Relaxed structures: Ni2AuIn3

Hydrostatic pressure was applied to Ni2AuIn3. The atoms and the lattice relaxed at each pressure.

Ni2AuIn3 (Cccm), at 2.5 GPa, relaxed in PBEsol (GPAW):
{"group": "Cccm", "cell": {"a": 5.252, "b": 9.368, "c": 8.864}, "sites": [["Au", "4e", 0.25, 0.25, 0], ["In", "4c", 0, 0, 0], ["In", "8h", 0, 0.344, 0.25], ["Ni", "4d", 0, 0.5, 0], ["Ni", "4f", 0.25, 0.25, 0.5]]}

Ni2AuIn3 (Cccm), at 5 GPa, relaxed in PBEsol (GPAW):
{"group": "Cccm", "cell": {"a": 5.22, "b": 9.315, "c": 8.802}, "sites": [["Au", "4e", 0.25, 0.25, 0], ["In", "4c", 0, 0, 0], ["In", "8h", 0, 0.3441, 0.25], ["Ni", "4d", 0, 0.5, 0], ["Ni", "4f", 0.25, 0.25, 0.5]]}

Ni2AuIn3 (Cccm), at 7.5 GPa, relaxed in PBEsol (GPAW):
{"group": "Cccm", "cell": {"a": 5.191, "b": 9.267, "c": 8.745}, "sites": [["Au", "4e", 0.25, 0.25, 0], ["In", "4c", 0, 0, 0], ["In", "8h", 0, 0.3442, 0.25], ["Ni", "4d", 0, 0.5, 0], ["Ni", "4f", 0.25, 0.25, 0.5]]}
